Crystal record: Mo5Nb3 (P4/mmm)

Mo5Nb3 was modelled from Ta5Nb3 (P4/mmm) by replacing Ta by Mo.

Method
We optimised the atoms and lattice with plane-wave r2SCAN in our DFT code, keeping the symmetry. For comparison we relaxed it with PBEsol (our DFT code).

Computing times, on virtual CPUs of a shared Intel Xeon server
Method | k-points | One run
r2SCAN (our DFT code) | 12×12×3 | 61 s on 1 CPU
PBEsol (our DFT code) | 12×12×3 | 49 s on 1 CPU
MS-PBEl (VASP) | 12×12×3 | not given
r2SCAN+D3(BJ)-ATM (our DFT code) | 12×12×3 | 53 s on 1 CPU
HSE06 (our DFT code) | 10×10×3 | 74 s on 6 CPUs
PBEsol+DMFT (w2dynamics) | 12×12×4 | not given
One run is the wall time to compute the 8-atom cell from scratch, at fixed geometry with those k-points, plus any analysis of its bands, orbitals and charges, which differs between methods. DMFT's k-points and times are for primitive cells, which can have fewer atoms, and one run covers its bands and all the iterations of its loop.

The resistivity is only the part that phonons cause in a perfect, ordered crystal, by the Boltzmann equation with harmonic phonons and no thermal expansion. In tests, half of 74 compounds measured 1.1 to 2 times r2SCAN's value, or 1.2 to 2.1 times PBEsol's, in part from their defects. A quarter measured more, carbides often several times as much, and a few about a third less than was computed. The mean over directions is the inverse of the mean conductivity, and is near a polycrystal's value.

Structure
{"space_group": "P4/mmm (No. 123)", "abc_angstrom": [3.197, 3.197, 12.86], "angles": [90, 90, 90], "sites": [["Nb", "1b", 0, 0, 0.5], ["Nb", "2h", 0.5, 0.5, 0.1244], ["Mo", "1a", 0, 0, 0], ["Mo", "2g", 0, 0, 0.2543], ["Mo", "2h", 0.5, 0.5, 0.3721]]}

Stability
At 0 K, r2SCAN finds no imaginary vibration in a supercell of 256 atoms.

Properties
Property | Method and value
Formation energy (eV/atom) | r2SCAN gives −0.126, PBEsol gives −0.119
Volume per atom (Å³) | r2SCAN gives 16.43, PBEsol gives 16.07
Resistivity from phonons at 300 K (mean over directions), in μΩ cm | r2SCAN gives 4.41, PBEsol gives 4.10
Bulk modulus (GPa) | PBEsol gives 245

It has no band gap in r2SCAN, and the states at the Fermi level are mainly Mo d and Nb d. It has none in HSE06 either. Dynamical mean-field theory (PBEsol+DMFT in w2dynamics; U = 3.2 eV and J = 0.53 eV on Mo d; U = 3 eV and J = 0.48 eV on Nb d) describes the paramagnet at 600 K. Such results depend on U and J. The paramagnet is a Fermi liquid. It has a mass enhancement of 1.1 and no large unscreened d moment.